Relaxed structures: Ga2Al3N4P

One point defect at a time was put into Ga2Al3N4P: N vacancy (site 2 of 4); Al vacancy (site 2 of 3). The perfect cell has 30 atoms. Its lattice was held, and the atoms relaxed.

A neutral N vacancy (site 2 of 4) in Ga2Al3N4P (R3m), 30-atom cell, relaxed in r2SCAN:
29
Lattice="-4.8786 2.8166 0 0 5.6333 0 1.6262 -0.9389 -13.5565" pbc="T T T"
N -3.25 1.879 -11.652
N 0 1.875 -11.652
N -1.629 4.696 -11.647
Al -1.626 0.942 -11.061
Al -3.255 3.754 -11.061
Al 0.002 3.754 -11.064
N -1.626 0.945 -9.154
N -3.258 3.752 -9.154
N 0.006 3.752 -9.156
Ga -1.626 2.825 -8.496
Ga -3.246 5.63 -8.496
Ga -0.007 5.629 -8.496
P -1.626 2.961 -6.122
P -3.128 5.561 -6.122
P -0.125 5.561 -6.122
Al -3.252 1.878 -5.001
Al 0 1.877 -5.001
Al -1.626 4.694 -4.493
N -3.252 1.878 -3.145
N 0 1.877 -3.145
Ga -3.241 3.763 -2.569
Ga -0.011 3.762 -2.569
Ga -1.627 6.559 -2.569
N -3.242 3.762 -0.58
N -0.01 3.761 -0.58
N -1.627 6.56 -0.58
Al -1.626 2.817 -0.014
Al -3.252 5.633 -0.011
Al -0.001 5.633 -0.014

A neutral N vacancy (site 2 of 4) in Ga2Al3N4P (R3m), 30-atom cell, relaxed in PBEsol (doubtful: it relaxed to a cell whose proportions differ from the given one's by over 8%):
29
Lattice="-4.8657 2.8092 -0.0001 0.0001 5.6184 0.0001 1.6215 -0.9366 -13.602" pbc="T T T"
N -3.241 1.874 -11.693
N 0 1.869 -11.692
N -1.625 4.683 -11.687
Al -1.622 0.939 -11.102
Al -3.246 3.744 -11.102
Al 0.002 3.744 -11.106
N -1.622 0.942 -9.187
N -3.249 3.743 -9.187
N 0.004 3.743 -9.19
Ga -1.622 2.815 -8.533
Ga -3.24 5.615 -8.532
Ga -0.005 5.615 -8.533
P -1.622 2.978 -6.154
P -3.098 5.534 -6.154
P -0.146 5.534 -6.154
Al -3.244 1.873 -5.01
Al 0 1.872 -5.01
Al -1.621 4.682 -4.468
N -3.244 1.874 -3.148
N 0 1.872 -3.148
Ga -3.229 3.754 -2.572
Ga -0.014 3.753 -2.572
Ga -1.623 6.538 -2.572
N -3.233 3.752 -0.582
N -0.01 3.752 -0.582
N -1.622 6.542 -0.582
Al 0 0 -0.015
Al -1.622 2.809 -0.015
Al -3.244 5.618 -0.013

A neutral Al vacancy (site 2 of 3) in Ga2Al3N4P (R3m), 30-atom cell, relaxed in r2SCAN:
29
Lattice="-4.8786 2.8166 0 0 5.6333 0 1.6262 -0.9389 -13.5565" pbc="T T T"
Al -0.002 1.877 -13.538
Al -1.626 4.69 -13.531
Al -3.251 7.502 -13.535
N -3.251 1.879 -11.615
N -0.003 1.886 -11.618
N -1.625 4.704 -11.606
Al -3.255 3.76 -11.061
Al 0.002 3.76 -11.056
Al -1.626 0.955 -11.038
N -3.259 3.767 -9.161
N 0.006 3.767 -9.157
N -1.626 0.974 -9.107
Ga 0.012 0.008 -8.516
Ga -1.627 2.867 -8.486
Ga -3.264 5.641 -8.517
P -1.628 3.469 -6.116
P -3.121 5.363 -6.148
P -0.13 5.362 -6.148
Al -3.131 1.82 -5.011
Al -0.121 1.82 -5.012
N -0.019 1.853 -3.173
N -3.234 7.486 -3.171
N -1.626 4.677 -3.067
Ga -3.204 3.767 -2.531
Ga -0.048 3.765 -2.531
Ga -1.626 6.488 -2.494
N -1.626 0.945 -0.516
N -3.267 3.744 -0.533
N 0.015 3.741 -0.534

A neutral Al vacancy (site 2 of 3) in Ga2Al3N4P (R3m), 30-atom cell, relaxed in PBEsol (doubtful: it relaxed to a cell whose proportions differ from the given one's by over 8%):
29
Lattice="-4.8657 2.8092 -0.0001 0.0001 5.6184 0.0001 1.6215 -0.9366 -13.602" pbc="T T T"
Al -0.002 1.874 -13.584
Al -1.622 4.677 -13.577
Al -3.242 7.481 -13.581
N -3.242 1.875 -11.655
N -0.003 1.882 -11.657
N -1.621 4.694 -11.646
Al -1.622 0.954 -11.073
Al -3.246 3.752 -11.099
Al 0.001 3.753 -11.094
N -3.249 3.761 -9.192
N 0.004 3.761 -9.188
N -1.622 0.975 -9.133
Ga 0.014 0.014 -8.545
Ga -1.623 2.864 -8.506
Ga -3.258 5.631 -8.546
P -3.131 5.332 -6.177
P -0.114 5.334 -6.176
P -1.622 3.506 -6.135
Al -3.093 1.793 -5.02
Al -0.152 1.793 -5.02
N -0.019 1.845 -3.174
N -3.225 7.464 -3.173
N -1.622 4.665 -3.1
Ga -3.196 3.755 -2.542
Ga -0.048 3.753 -2.542
Ga -1.622 6.468 -2.496
N -1.621 0.941 -0.518
N -3.257 3.735 -0.54
N 0.013 3.732 -0.541
